Relaxed structures: BiCoO3

In BiCoO3 at 5 GPa, every Bi atom was replaced by P or As. Each began in the structure of BiCoO3, and the atoms and the lattice relaxed at 5 GPa within its symmetry.

BiCoO3 (P4mm), at 5 GPa, relaxed in PBEsol (GPAW):
{"group": "P4mm", "cell": {"a": 3.682, "c": 3.978}, "sites": [["Bi", "1a", 0, 0, 0.0603], ["Co", "1b", 0.5, 0.5, 0.6184], ["O", "1b", 0.5, 0.5, 0.1554], ["O", "2c", 0, 0.5, 0.6972]]}

PCoO3 (P4mm), at 5 GPa, relaxed in PBEsol (GPAW):
{"group": "P4mm", "cell": {"a": 3.529, "c": 3.886}, "sites": [["Co", "1b", 0.5, 0.5, 0.6253], ["O", "1b", 0.5, 0.5, 0.1639], ["O", "2c", 0, 0.5, 0.726], ["P", "1a", 0, 0, 0.9873]]}

AsCoO3 (P4mm), at 5 GPa, relaxed in PBEsol (GPAW):
{"group": "P4mm", "cell": {"a": 3.559, "c": 3.948}, "sites": [["As", "1a", 0, 0, 0.0098], ["Co", "1b", 0.5, 0.5, 0.6214], ["O", "1b", 0.5, 0.5, 0.1627], ["O", "2c", 0, 0.5, 0.7173]]}
